Relaxed structures: C

The amount of B in strained C was varied, by putting it in place of one C atom in cells of 54, 32 and 16 atoms. In each cell the atoms and the lattice normal to the strained plane relaxed.

B substituting for C in C (I41/amd), under -1% of biaxial strain in the (001) plane, 1.85% B, relaxed in PBEsol (GPAW):
{"group": "I-4m2", "cell": {"a": 7.47, "c": 10.707}, "sites": [["B", "2a", 0, 0, 0], ["C", "2d", 0, 0.5, 0.75], ["C", "4e", 0, 0, 0.3333], ["C", "4f", 0, 0.5, 0.0831], ["C", "8g", 0.1668, 0.1668, 0.5], ["C", "8h", 0.167, 0.333, 0.25], ["C", "8i", 0, 0.1665, 0.7501], ["C", "8i", 0, 0.1667, 0.4167], ["C", "8i", 0, 0.1707, 0.0856], ["C", "8i", 0, 0.3332, 0.6666], ["C", "8i", 0, 0.3333, 0.3334], ["C", "8i", 0, 0.3335, 0.0005], ["C", "16j", 0.1662, 0.1674, 0.1669], ["C", "16j", 0.1666, 0.3331, 0.9168]]}

B substituting for C in C (I41/amd), under -1% of biaxial strain in the (001) plane, 3.12% B, relaxed in PBEsol (GPAW):
{"group": "I-42m", "cell": {"a": 7.042, "c": 7.158}, "sites": [["B", "2a", 0, 0, 0], ["C", "2b", 0, 0, 0.5], ["C", "4c", 0, 0.5, 0], ["C", "8i", 0.1243, 0.1243, 0.6251], ["C", "8i", 0.1284, 0.1284, 0.1291], ["C", "8i", 0.2497, 0.2497, 0.5005], ["C", "16j", 0.0008, 0.2506, 0.2507], ["C", "16j", 0.1241, 0.3748, 0.8759]]}

B substituting for C in C (I41/amd), under -1% of biaxial strain in the (001) plane, 6.25% B, relaxed in PBEsol (GPAW):
{"group": "I-4m2", "cell": {"a": 4.98, "c": 7.19}, "sites": [["B", "2a", 0, 0, 0], ["C", "2b", 0, 0, 0.5], ["C", "4f", 0, 0.5, 0.0007], ["C", "8h", 0.2489, 0.2511, 0.25], ["C", "8i", 0, 0.2499, 0.6248], ["C", "8i", 0, 0.2544, 0.1278]]}
